Relaxed structures: MgB2GeN4

A uniaxial stress strained MgB2GeN4 along [100]. Positive strain is tensile. Indices refer to the conventional cell of the ordered crystal (I-42m). The atoms and the rest of the lattice relaxed, so that the only stress is the imposed one.

MgB2GeN4 (I-42m), relaxed in rev-vdW-DF2 (VASP):
{"group": "I-42m", "cell": {"a": 4.024, "c": 8.514}, "sites": [["B", "4d", 0, 0.5, 0.25], ["Ge", "2b", 0, 0, 0.5], ["Mg", "2a", 0, 0, 0], ["N", "8i", 0.2419, 0.2419, 0.6514]]}

MgB2GeN4 (I-42m), -2.4% uniaxial strain along [100], relaxed in r2SCAN (our DFT code):
{"group": "I222", "cell": {"a": 3.917, "b": 4.053, "c": 8.453}, "sites": [["B", "4j", 0, 0.5, 0.2498], ["Ge", "2c", 0, 0, 0.5], ["Mg", "2a", 0, 0, 0], ["N", "8k", 0.2411, 0.2385, 0.6499]]}

MgB2GeN4 (I-42m), -2.4% uniaxial strain along [100], relaxed in PBEsol (our DFT code):
{"group": "I222", "cell": {"a": 3.91, "b": 4.047, "c": 8.472}, "sites": [["B", "4j", 0, 0.5, 0.2499], ["Ge", "2c", 0, 0, 0.5], ["Mg", "2a", 0, 0, 0], ["N", "8k", 0.2412, 0.2387, 0.6509]]}

MgB2GeN4 (I-42m), -2.4% uniaxial strain along [100], relaxed in rev-vdW-DF2 (VASP):
{"group": "I222", "cell": {"a": 3.927, "b": 4.066, "c": 8.56}, "sites": [["B", "4j", 0, 0.5, 0.2499], ["Ge", "2c", 0, 0, 0.5], ["Mg", "2a", 0, 0, 0], ["N", "8k", 0.2436, 0.2409, 0.6515]]}

MgB2GeN4 (I-42m), -1.2% uniaxial strain along [100], relaxed in r2SCAN (our DFT code):
{"group": "I222", "cell": {"a": 3.966, "b": 4.033, "c": 8.429}, "sites": [["B", "4j", 0, 0.5, 0.2499], ["Ge", "2c", 0, 0, 0.5], ["Mg", "2a", 0, 0, 0], ["N", "8k", 0.2403, 0.2389, 0.6499]]}

MgB2GeN4 (I-42m), -1.2% uniaxial strain along [100], relaxed in PBEsol (our DFT code):
{"group": "I222", "cell": {"a": 3.958, "b": 4.026, "c": 8.448}, "sites": [["B", "4j", 0, 0.5, 0.2499], ["Ge", "2c", 0, 0, 0.5], ["Mg", "2a", 0, 0, 0], ["N", "8k", 0.2404, 0.2391, 0.6509]]}

MgB2GeN4 (I-42m), -1.2% uniaxial strain along [100], relaxed in rev-vdW-DF2 (VASP):
{"group": "I222", "cell": {"a": 3.976, "b": 4.045, "c": 8.536}, "sites": [["B", "4j", 0, 0.5, 0.2499], ["Ge", "2c", 0, 0, 0.5], ["Mg", "2a", 0, 0, 0], ["N", "8k", 0.2428, 0.2414, 0.6515]]}

MgB2GeN4 (I-42m), +1.2% uniaxial strain along [100], relaxed in r2SCAN (our DFT code):
{"group": "I222", "cell": {"a": 3.995, "b": 4.062, "c": 8.385}, "sites": [["B", "4j", 0, 0.5, 0.2498], ["Ge", "2c", 0, 0, 0.5], ["Mg", "2a", 0, 0, 0], ["N", "8k", 0.24, 0.2385, 0.3502]]}

MgB2GeN4 (I-42m), +1.2% uniaxial strain along [100], relaxed in PBEsol (our DFT code):
{"group": "I222", "cell": {"a": 3.986, "b": 4.054, "c": 8.405}, "sites": [["B", "4j", 0, 0.5, 0.2499], ["Ge", "2c", 0, 0, 0.5], ["Mg", "2a", 0, 0, 0], ["N", "8k", 0.2401, 0.2388, 0.3492]]}

MgB2GeN4 (I-42m), +1.2% uniaxial strain along [100], relaxed in rev-vdW-DF2 (VASP):
{"group": "I222", "cell": {"a": 4.004, "b": 4.072, "c": 8.494}, "sites": [["B", "4j", 0, 0.5, 0.2499], ["Ge", "2c", 0, 0, 0.5], ["Mg", "2a", 0, 0, 0], ["N", "8k", 0.2425, 0.2411, 0.3486]]}

MgB2GeN4 (I-42m), +2.4% uniaxial strain along [100], relaxed in r2SCAN (our DFT code):
{"group": "I222", "cell": {"a": 3.977, "b": 4.11, "c": 8.366}, "sites": [["B", "4j", 0, 0.5, 0.2496], ["Ge", "2c", 0, 0, 0.5], ["Mg", "2a", 0, 0, 0], ["N", "8k", 0.2406, 0.2376, 0.3503]]}

MgB2GeN4 (I-42m), +2.4% uniaxial strain along [100], relaxed in PBEsol (our DFT code):
{"group": "I222", "cell": {"a": 3.966, "b": 4.102, "c": 8.386}, "sites": [["B", "4j", 0, 0.5, 0.2497], ["Ge", "2c", 0, 0, 0.5], ["Mg", "2a", 0, 0, 0], ["N", "8k", 0.2407, 0.2379, 0.3493]]}

MgB2GeN4 (I-42m), +2.4% uniaxial strain along [100], relaxed in rev-vdW-DF2 (VASP):
{"group": "I222", "cell": {"a": 3.984, "b": 4.121, "c": 8.476}, "sites": [["B", "4j", 0, 0.5, 0.2497], ["Ge", "2c", 0, 0, 0.5], ["Mg", "2a", 0, 0, 0], ["N", "8k", 0.2431, 0.2402, 0.3487]]}

MgB2GeN4 (I-42m), +2.4% uniaxial strain along [100], other dimensions held, relaxed in r2SCAN (our DFT code):
{"group": "I222", "cell": {"a": 4.014, "b": 4.11, "c": 8.406}, "sites": [["B", "4j", 0, 0.5, 0.2496], ["Ge", "2c", 0, 0, 0.5], ["Mg", "2a", 0, 0, 0], ["N", "8k", 0.2401, 0.2378, 0.3504]]}

MgB2GeN4 (I-42m), +2.4% uniaxial strain along [100], other dimensions held, relaxed in PBEsol (our DFT code):
{"group": "I222", "cell": {"a": 4.006, "b": 4.102, "c": 8.425}, "sites": [["B", "4j", 0, 0.5, 0.2497], ["Ge", "2c", 0, 0, 0.5], ["Mg", "2a", 0, 0, 0], ["N", "8k", 0.2401, 0.2381, 0.3493]]}

MgB2GeN4 (I-42m), +2.4% uniaxial strain along [100], other dimensions held, relaxed in rev-vdW-DF2 (VASP):
{"group": "I222", "cell": {"a": 4.024, "b": 4.121, "c": 8.514}, "sites": [["B", "4j", 0, 0.5, 0.2497], ["Ge", "2c", 0, 0, 0.5], ["Mg", "2a", 0, 0, 0], ["N", "8k", 0.2426, 0.2404, 0.3488]]}
